Relaxed structures: In8N3As5

In In8N3As5, one As atom in 10 (site 1 of 3) was replaced by Si, P or Se. All runs used one cell of 32 atoms, in which the atoms and the lattice relaxed.

In8N3As5 (Pmm2), relaxed in r2SCAN:
{"group": "Pmm2", "cell": {"a": 4.006, "b": 16.216, "c": 5.639}, "sites": [["As", "1a", 0, 0, 0.9847], ["As", "2h", 0.5, 0.139, 0.496], ["As", "2h", 0.5, 0.3785, 0.5012], ["In", "1c", 0.5, 0, 0.2774], ["In", "1d", 0.5, 0.5, 0.2015], ["In", "2g", 0, 0.1531, 0.7833], ["In", "2g", 0, 0.3837, 0.7943], ["In", "2h", 0.5, 0.2595, 0.1918], ["N", "1b", 0, 0.5, 0.0037], ["N", "2g", 0, 0.2657, 0.9997]]}

In8N3As5 (Pmm2), relaxed in PBEsol:
{"group": "Pmm2", "cell": {"a": 3.99, "b": 16.157, "c": 5.62}, "sites": [["As", "1a", 0, 0, 0.9817], ["As", "2h", 0.5, 0.1389, 0.4954], ["As", "2h", 0.5, 0.3783, 0.5022], ["In", "1c", 0.5, 0, 0.276], ["In", "1d", 0.5, 0.5, 0.2023], ["In", "2g", 0, 0.1538, 0.7832], ["In", "2g", 0, 0.3841, 0.7952], ["In", "2h", 0.5, 0.2595, 0.1911], ["N", "1b", 0, 0.5, 0.0053], ["N", "2g", 0, 0.2661, 0.0003]]}

In8N3As5 (Pmm2), relaxed in r2SCAN+D3(BJ):
{"group": "Pmm2", "cell": {"a": 3.988, "b": 16.154, "c": 5.61}, "sites": [["As", "1a", 0, 0, 0.9837], ["As", "2h", 0.5, 0.139, 0.4957], ["As", "2h", 0.5, 0.3784, 0.5013], ["In", "1c", 0.5, 0, 0.2775], ["In", "1d", 0.5, 0.5, 0.2016], ["In", "2g", 0, 0.153, 0.7836], ["In", "2g", 0, 0.3838, 0.7945], ["In", "2h", 0.5, 0.2595, 0.1913], ["N", "1b", 0, 0.5, 0.0044], ["N", "2g", 0, 0.2657, 0]]}

Si substituting for As (site 1 of 3) in In8N3As5 (Pmm2), 1 in 10, relaxed in r2SCAN:
{"group": "Amm2", "cell": {"a": 16.2, "b": 7.91, "c": 11.395}, "sites": [["As", "2a", 0, 0, 0.5068], ["As", "8f", 0.14, 0.2448, 0.2518], ["As", "8f", 0.3781, 0.2496, 0.2514], ["In", "4c", 0.1491, 0, 0.1004], ["In", "4c", 0.1533, 0, 0.6112], ["In", "4c", 0.3832, 0, 0.1027], ["In", "4c", 0.3836, 0, 0.6034], ["In", "4d", 0, 0.2453, 0.8579], ["In", "4e", 0.5, 0.2497, 0.8993], ["In", "8f", 0.2586, 0.25, 0.4051], ["N", "2b", 0.5, 0, 0.4997], ["N", "2b", 0.5, 0, 0.9997], ["N", "4c", 0.266, 0, 0.502], ["N", "4c", 0.2667, 0, 0.0007], ["Si", "2a", 0, 0, 0.0055]]}

Si substituting for As (site 1 of 3) in In8N3As5 (Pmm2), 1 in 10, relaxed in PBEsol:
{"group": "Amm2", "cell": {"a": 16.142, "b": 7.861, "c": 11.376}, "sites": [["As", "2a", 0, 0, 0.5079], ["As", "8f", 0.14, 0.2439, 0.2521], ["As", "8f", 0.3777, 0.2494, 0.2513], ["In", "4c", 0.1497, 0, 0.0996], ["In", "4c", 0.1536, 0, 0.6116], ["In", "4c", 0.3836, 0, 0.1021], ["In", "4c", 0.3839, 0, 0.603], ["In", "4d", 0, 0.2452, 0.8581], ["In", "4e", 0.5, 0.2498, 0.8988], ["In", "8f", 0.2584, 0.2497, 0.4055], ["N", "2b", 0.5, 0, 0.4992], ["N", "2b", 0.5, 0, 0.999], ["N", "4c", 0.2662, 0, 0.5022], ["N", "4c", 0.2672, 0, 0.0004], ["Si", "2a", 0, 0, 0.0065]]}

Si substituting for As (site 1 of 3) in In8N3As5 (Pmm2), 1 in 10, relaxed in r2SCAN+D3(BJ):
{"group": "Amm2", "cell": {"a": 16.138, "b": 7.873, "c": 11.344}, "sites": [["As", "2a", 0, 0, 0.5073], ["As", "8f", 0.1401, 0.2445, 0.2519], ["As", "8f", 0.3781, 0.2495, 0.2514], ["In", "4c", 0.1489, 0, 0.0999], ["In", "4c", 0.1531, 0, 0.6112], ["In", "4c", 0.3833, 0, 0.1027], ["In", "4c", 0.3837, 0, 0.6035], ["In", "4d", 0, 0.2455, 0.8575], ["In", "4e", 0.5, 0.2497, 0.8994], ["In", "8f", 0.2587, 0.2499, 0.4052], ["N", "2b", 0.5, 0, 0.4995], ["N", "2b", 0.5, 0, 0.9995], ["N", "4c", 0.2659, 0, 0.5021], ["N", "4c", 0.2667, 0, 0.0006], ["Si", "2a", 0, 0, 0.0056]]}

P substituting for As (site 1 of 3) in In8N3As5 (Pmm2), 1 in 10, relaxed in r2SCAN:
{"group": "Amm2", "cell": {"a": 16.162, "b": 7.998, "c": 11.268}, "sites": [["As", "2a", 0, 0, 0.5079], ["As", "8f", 0.138, 0.2492, 0.2517], ["As", "8f", 0.3782, 0.25, 0.7496], ["In", "4c", 0.1482, 0, 0.1058], ["In", "4c", 0.1529, 0, 0.6091], ["In", "4c", 0.3824, 0, 0.1027], ["In", "4c", 0.3835, 0, 0.603], ["In", "4d", 0, 0.2461, 0.8644], ["In", "4e", 0.5, 0.2499, 0.8996], ["In", "8f", 0.2587, 0.2497, 0.4039], ["N", "2b", 0.5, 0, 0.4983], ["N", "2b", 0.5, 0, 0.9987], ["N", "4c", 0.2632, 0, 0.0003], ["N", "4c", 0.2653, 0, 0.5002], ["P", "2a", 0, 0, 0.0045]]}

P substituting for As (site 1 of 3) in In8N3As5 (Pmm2), 1 in 10, relaxed in PBEsol:
{"group": "Amm2", "cell": {"a": 16.099, "b": 7.966, "c": 11.233}, "sites": [["As", "2a", 0, 0, 0.5095], ["As", "8f", 0.1379, 0.2489, 0.252], ["As", "8f", 0.378, 0.25, 0.2492], ["In", "4c", 0.1484, 0, 0.1055], ["In", "4c", 0.1536, 0, 0.6094], ["In", "4c", 0.3826, 0, 0.1022], ["In", "4c", 0.3839, 0, 0.6026], ["In", "4d", 0, 0.2462, 0.865], ["In", "4e", 0.5, 0.2499, 0.8992], ["In", "8f", 0.2587, 0.2497, 0.4043], ["N", "2b", 0.5, 0, 0.4975], ["N", "2b", 0.5, 0, 0.998], ["N", "4c", 0.2635, 0, 0], ["N", "4c", 0.2658, 0, 0.5], ["P", "2a", 0, 0, 0.0053]]}

P substituting for As (site 1 of 3) in In8N3As5 (Pmm2), 1 in 10, relaxed in r2SCAN+D3(BJ):
{"group": "Amm2", "cell": {"a": 16.101, "b": 7.964, "c": 11.211}, "sites": [["As", "2a", 0, 0, 0.5084], ["As", "8f", 0.138, 0.249, 0.2519], ["As", "8f", 0.3781, 0.25, 0.2495], ["In", "4c", 0.1481, 0, 0.1056], ["In", "4c", 0.1528, 0, 0.609], ["In", "4c", 0.3824, 0, 0.1025], ["In", "4c", 0.3836, 0, 0.6029], ["In", "4d", 0, 0.2462, 0.8643], ["In", "4e", 0.5, 0.2499, 0.8995], ["In", "8f", 0.2587, 0.2497, 0.4042], ["N", "2b", 0.5, 0, 0.498], ["N", "2b", 0.5, 0, 0.9984], ["N", "4c", 0.2632, 0, 0.0001], ["N", "4c", 0.2654, 0, 0.5001], ["P", "2a", 0, 0, 0.0048]]}

Se substituting for As (site 1 of 3) in In8N3As5 (Pmm2), 1 in 10, relaxed in r2SCAN:
{"group": "Amm2", "cell": {"a": 16.336, "b": 8.038, "c": 11.231}, "sites": [["As", "2a", 0, 0, 0.5119], ["As", "8f", 0.1394, 0.2457, 0.7531], ["As", "8f", 0.3784, 0.2498, 0.7482], ["In", "4c", 0.1552, 0, 0.6053], ["In", "4c", 0.1617, 0, 0.1162], ["In", "4c", 0.3847, 0, 0.601], ["In", "4c", 0.3857, 0, 0.1015], ["In", "4d", 0, 0.241, 0.3596], ["In", "4e", 0.5, 0.2496, 0.3983], ["In", "8f", 0.2612, 0.2498, 0.4049], ["N", "2b", 0.5, 0, 0.4967], ["N", "2b", 0.5, 0, 0.9963], ["N", "4c", 0.2667, 0, 0.499], ["N", "4c", 0.267, 0, 0.9999], ["Se", "2a", 0, 0, 0.0084]]}

Se substituting for As (site 1 of 3) in In8N3As5 (Pmm2), 1 in 10, relaxed in PBEsol:
{"group": "Amm2", "cell": {"a": 16.269, "b": 8.008, "c": 11.191}, "sites": [["As", "2a", 0, 0, 0.5141], ["As", "8f", 0.1392, 0.2453, 0.7533], ["As", "8f", 0.3784, 0.2497, 0.7476], ["In", "4c", 0.156, 0, 0.6053], ["In", "4c", 0.1616, 0, 0.1163], ["In", "4c", 0.385, 0, 0.6006], ["In", "4c", 0.3858, 0, 0.1012], ["In", "4d", 0, 0.2409, 0.3609], ["In", "4e", 0.5, 0.2496, 0.3981], ["In", "8f", 0.2613, 0.2499, 0.4049], ["N", "2b", 0.5, 0, 0.4959], ["N", "2b", 0.5, 0, 0.9956], ["N", "4c", 0.2671, 0, 0.9997], ["N", "4c", 0.2672, 0, 0.4985], ["Se", "2a", 0, 0, 0.01]]}

Se substituting for As (site 1 of 3) in In8N3As5 (Pmm2), 1 in 10, relaxed in r2SCAN+D3(BJ):
{"group": "Amm2", "cell": {"a": 16.274, "b": 8.004, "c": 11.169}, "sites": [["As", "2a", 0, 0, 0.5128], ["As", "8f", 0.1393, 0.2456, 0.7533], ["As", "8f", 0.3784, 0.2497, 0.748], ["In", "4c", 0.1551, 0, 0.6051], ["In", "4c", 0.1613, 0, 0.116], ["In", "4c", 0.3848, 0, 0.6008], ["In", "4c", 0.3857, 0, 0.1013], ["In", "4d", 0, 0.241, 0.3599], ["In", "4e", 0.5, 0.2496, 0.3982], ["In", "8f", 0.2612, 0.2499, 0.405], ["N", "2b", 0.5, 0, 0.4963], ["N", "2b", 0.5, 0, 0.9959], ["N", "4c", 0.2667, 0, 0.4988], ["N", "4c", 0.267, 0, 0.9998], ["Se", "2a", 0, 0, 0.0094]]}
